Relaxed structures: HfIrGa5

In HfIrGa5, every Ga atom was replaced by Si or In. Each began in the structure of HfIrGa5, and the atoms and the lattice relaxed within its symmetry.

HfIrGa5 (P4/mmm), relaxed in PBEsol:
{"group": "P4/mmm", "cell": {"a": 4.213, "c": 6.582}, "sites": [["Ga", "1c", 0.5, 0.5, 0], ["Ga", "4i", 0, 0.5, 0.2914], ["Hf", "1a", 0, 0, 0], ["Ir", "1b", 0, 0, 0.5]]}

HfIrGa5 (P4/mmm), relaxed in r2SCAN+D3(BJ)+SOC:
{"group": "P4/mmm", "cell": {"a": 4.196, "c": 6.598}, "sites": [["Ga", "1c", 0.5, 0.5, 0], ["Ga", "4i", 0, 0.5, 0.2921], ["Hf", "1a", 0, 0, 0], ["Ir", "1b", 0, 0, 0.5]]}

HfIrGa5 (P4/mmm), relaxed in HSE06:
{"group": "P4/mmm", "cell": {"a": 4.224, "c": 6.668}, "sites": [["Ga", "1c", 0.5, 0.5, 0], ["Ga", "4i", 0, 0.5, 0.2949], ["Hf", "1a", 0, 0, 0], ["Ir", "1b", 0, 0, 0.5]]}

HfIrSi5 (P4/mmm), unstable to distortion according to a learned potential, relaxed in PBEsol:
{"group": "P4/mmm", "cell": {"a": 4.041, "c": 6.595}, "sites": [["Hf", "1a", 0, 0, 0], ["Ir", "1b", 0, 0, 0.5], ["Si", "1c", 0.5, 0.5, 0], ["Si", "4i", 0, 0.5, 0.2872]]}

HfIrSi5 (P4/mmm), unstable to distortion according to a learned potential, relaxed in r2SCAN+D3(BJ)+SOC:
{"group": "P4/mmm", "cell": {"a": 4.003, "c": 6.621}, "sites": [["Hf", "1a", 0, 0, 0], ["Ir", "1b", 0, 0, 0.5], ["Si", "1c", 0.5, 0.5, 0], ["Si", "4i", 0, 0.5, 0.2875]]}

HfIrSi5 (P4/mmm), unstable to distortion according to a learned potential, relaxed in HSE06:
{"group": "P4/mmm", "cell": {"a": 4.034, "c": 6.679}, "sites": [["Hf", "1a", 0, 0, 0], ["Ir", "1b", 0, 0, 0.5], ["Si", "1c", 0.5, 0.5, 0], ["Si", "4i", 0, 0.5, 0.2908]]}

HfIrIn5 (P4/mmm), relaxed in PBEsol:
{"group": "P4/mmm", "cell": {"a": 4.561, "c": 7.176}, "sites": [["Hf", "1a", 0, 0, 0], ["In", "1c", 0.5, 0.5, 0], ["In", "4i", 0, 0.5, 0.2917], ["Ir", "1b", 0, 0, 0.5]]}

HfIrIn5 (P4/mmm), relaxed in r2SCAN+D3(BJ)+SOC:
{"group": "P4/mmm", "cell": {"a": 4.56, "c": 7.187}, "sites": [["Hf", "1a", 0, 0, 0], ["In", "1c", 0.5, 0.5, 0], ["In", "4i", 0, 0.5, 0.2923], ["Ir", "1b", 0, 0, 0.5]]}

HfIrIn5 (P4/mmm), relaxed in HSE06:
{"group": "P4/mmm", "cell": {"a": 4.565, "c": 7.277}, "sites": [["Hf", "1a", 0, 0, 0], ["In", "1c", 0.5, 0.5, 0], ["In", "4i", 0, 0.5, 0.2944], ["Ir", "1b", 0, 0, 0.5]]}

HfIrSi5 (P4/mmm), held on the lattice of HfIrGa5, relaxed in r2SCAN:
{"group": "P4/mmm", "cell": {"a": 4.219, "c": 6.628}, "sites": [["Hf", "1a", 0, 0, 0], ["Ir", "1b", 0, 0, 0.5], ["Si", "1c", 0.5, 0.5, 0], ["Si", "4i", 0, 0.5, 0.2911]]}

HfIrSi5 (P4/mmm), held on the lattice of HfIrGa5, relaxed in PBEsol:
{"group": "P4/mmm", "cell": {"a": 4.213, "c": 6.582}, "sites": [["Hf", "1a", 0, 0, 0], ["Ir", "1b", 0, 0, 0.5], ["Si", "1c", 0.5, 0.5, 0], ["Si", "4i", 0, 0.5, 0.2894]]}

HfIrSi5 (P4/mmm), held on the lattice of HfIrGa5, relaxed in r2SCAN+D3(BJ)+SOC:
{"group": "P4/mmm", "cell": {"a": 4.196, "c": 6.597}, "sites": [["Hf", "1a", 0, 0, 0], ["Ir", "1b", 0, 0, 0.5], ["Si", "1c", 0.5, 0.5, 0], ["Si", "4i", 0, 0.5, 0.2904]]}

HfIrSi5 (P4/mmm), held on the lattice of HfIrGa5, relaxed in HSE06:
{"group": "P4/mmm", "cell": {"a": 4.225, "c": 6.665}, "sites": [["Hf", "1a", 0, 0, 0], ["Ir", "1b", 0, 0, 0.5], ["Si", "1c", 0.5, 0.5, 0], ["Si", "4i", 0, 0.5, 0.2951]]}
